Relaxed structures: CrMnO4

In CrMnO4, every Cr atom was replaced by Ti, V, Mo or W. Each began in the structure of CrMnO4, and the atoms and the lattice relaxed within its symmetry.

WMnO4 (Cmmm), held on the lattice of CrMnO4, spin-polarized, relaxed in PBEsol (VASP):
{"group": "Cmmm", "cell": {"a": 6.206, "b": 6.212, "c": 2.852}, "sites": [["Mn", "2c", 0, 0.5, 0.5], ["O", "4h", 0.2123, 0, 0.5], ["O", "4i", 0, 0.3042, 0], ["W", "2a", 0, 0, 0]]}
